Relaxed structures: GdCuOSe

A uniaxial stress strained GdCuOSe along [100]. Positive strain is tensile. The atoms and the rest of the lattice relaxed, so that the only stress is the imposed one.

GdCuOSe (P4/nmm), spin-polarized, relaxed in HSEsol:
{"group": "P4/nmm", "origin": 2, "cell": {"a": 3.881, "c": 8.658}, "sites": [["Cu", "2a", 0.25, 0.75, 0], ["Gd", "2c", 0.25, 0.25, 0.632], ["O", "2b", 0.25, 0.75, 0.5], ["Se", "2c", 0.25, 0.25, 0.1794]]}

GdCuOSe (P4/nmm), +0.75% uniaxial strain along [100], spin-polarized, relaxed in PBEsol:
{"group": "Pmmn", "origin": 2, "cell": {"a": 3.872, "b": 3.905, "c": 8.537}, "sites": [["Cu", "2a", 0.25, 0.25, 0.9992], ["Gd", "2b", 0.25, 0.75, 0.3655], ["O", "2a", 0.25, 0.25, 0.4995], ["Se", "2b", 0.25, 0.75, 0.8203]]}

GdCuOSe (P4/nmm), +0.75% uniaxial strain along [100], spin-polarized, relaxed in r2SCAN:
{"group": "Pmmn", "origin": 2, "cell": {"a": 3.905, "b": 3.938, "c": 8.712}, "sites": [["Cu", "2a", 0.25, 0.25, 0.9992], ["Gd", "2b", 0.25, 0.75, 0.3678], ["O", "2a", 0.25, 0.25, 0.4995], ["Se", "2b", 0.25, 0.75, 0.8217]]}

GdCuOSe (P4/nmm), +0.75% uniaxial strain along [100], spin-polarized, relaxed in HSE06:
{"group": "Pmmn", "origin": 2, "cell": {"a": 3.916, "b": 3.949, "c": 8.776}, "sites": [["Cu", "2a", 0.25, 0.25, 0.9992], ["Gd", "2b", 0.25, 0.75, 0.3702], ["O", "2a", 0.25, 0.25, 0.4995], ["Se", "2b", 0.25, 0.75, 0.8207]]}

GdCuOSe (P4/nmm), +1.5% uniaxial strain along [100], spin-polarized, relaxed in PBEsol:
{"group": "Pmmn", "origin": 2, "cell": {"a": 3.869, "b": 3.934, "c": 8.506}, "sites": [["Cu", "2a", 0.25, 0.25, 0.9984], ["Gd", "2b", 0.25, 0.75, 0.3656], ["O", "2a", 0.25, 0.25, 0.499], ["Se", "2b", 0.25, 0.75, 0.8204]]}

GdCuOSe (P4/nmm), +1.5% uniaxial strain along [100], spin-polarized, relaxed in r2SCAN:
{"group": "Pmmn", "origin": 2, "cell": {"a": 3.902, "b": 3.968, "c": 8.682}, "sites": [["Cu", "2a", 0.25, 0.25, 0.9985], ["Gd", "2b", 0.25, 0.75, 0.368], ["O", "2a", 0.25, 0.25, 0.4991], ["Se", "2b", 0.25, 0.75, 0.8218]]}

GdCuOSe (P4/nmm), +1.5% uniaxial strain along [100], spin-polarized, relaxed in HSE06:
{"group": "Pmmn", "origin": 2, "cell": {"a": 3.912, "b": 3.979, "c": 8.748}, "sites": [["Cu", "2a", 0.25, 0.25, 0.9984], ["Gd", "2b", 0.25, 0.75, 0.3704], ["O", "2a", 0.25, 0.25, 0.4991], ["Se", "2b", 0.25, 0.75, 0.8208]]}

GdCuOSe (P4/nmm), +2.25% uniaxial strain along [100], spin-polarized, relaxed in PBEsol:
{"group": "Pmmn", "origin": 2, "cell": {"a": 3.866, "b": 3.964, "c": 8.476}, "sites": [["Cu", "2a", 0.25, 0.25, 0.9976], ["Gd", "2b", 0.25, 0.75, 0.3658], ["O", "2a", 0.25, 0.25, 0.4985], ["Se", "2b", 0.25, 0.75, 0.8206]]}

GdCuOSe (P4/nmm), +2.25% uniaxial strain along [100], spin-polarized, relaxed in r2SCAN:
{"group": "Pmmn", "origin": 2, "cell": {"a": 3.898, "b": 3.997, "c": 8.652}, "sites": [["Cu", "2a", 0.25, 0.25, 0.9978], ["Gd", "2b", 0.25, 0.75, 0.3682], ["O", "2a", 0.25, 0.25, 0.4987], ["Se", "2b", 0.25, 0.75, 0.822]]}

GdCuOSe (P4/nmm), +2.25% uniaxial strain along [100], spin-polarized, relaxed in HSEsol:
{"group": "Pmmn", "origin": 2, "cell": {"a": 3.87, "b": 3.968, "c": 8.571}, "sites": [["Cu", "2a", 0.25, 0.25, 0.9976], ["Gd", "2b", 0.25, 0.75, 0.3686], ["O", "2a", 0.25, 0.25, 0.4986], ["Se", "2b", 0.25, 0.75, 0.821]]}

GdCuOSe (P4/nmm), +2.25% uniaxial strain along [100], spin-polarized, relaxed in HSE06:
{"group": "Pmmn", "origin": 2, "cell": {"a": 3.909, "b": 4.008, "c": 8.719}, "sites": [["Cu", "2a", 0.25, 0.25, 0.9977], ["Gd", "2b", 0.25, 0.75, 0.3706], ["O", "2a", 0.25, 0.25, 0.4988], ["Se", "2b", 0.25, 0.75, 0.821]]}

GdCuOSe (P4/nmm), +2.25% uniaxial strain along [100], other dimensions held, spin-polarized, relaxed in PBEsol:
{"group": "Pmmn", "origin": 2, "cell": {"a": 3.876, "b": 3.964, "c": 8.568}, "sites": [["Cu", "2a", 0.25, 0.25, 0.9979], ["Gd", "2b", 0.25, 0.75, 0.367], ["O", "2a", 0.25, 0.25, 0.4987], ["Se", "2b", 0.25, 0.75, 0.8213]]}

GdCuOSe (P4/nmm), +2.25% uniaxial strain along [100], other dimensions held, spin-polarized, relaxed in r2SCAN:
{"group": "Pmmn", "origin": 2, "cell": {"a": 3.909, "b": 3.997, "c": 8.741}, "sites": [["Cu", "2a", 0.25, 0.25, 0.9981], ["Gd", "2b", 0.25, 0.75, 0.3692], ["O", "2a", 0.25, 0.25, 0.4989], ["Se", "2b", 0.25, 0.75, 0.8225]]}

GdCuOSe (P4/nmm), +2.25% uniaxial strain along [100], other dimensions held, spin-polarized, relaxed in HSE06:
{"group": "Pmmn", "origin": 2, "cell": {"a": 3.92, "b": 4.008, "c": 8.804}, "sites": [["Cu", "2a", 0.25, 0.25, 0.998], ["Gd", "2b", 0.25, 0.75, 0.3716], ["O", "2a", 0.25, 0.25, 0.4989], ["Se", "2b", 0.25, 0.75, 0.8215]]}
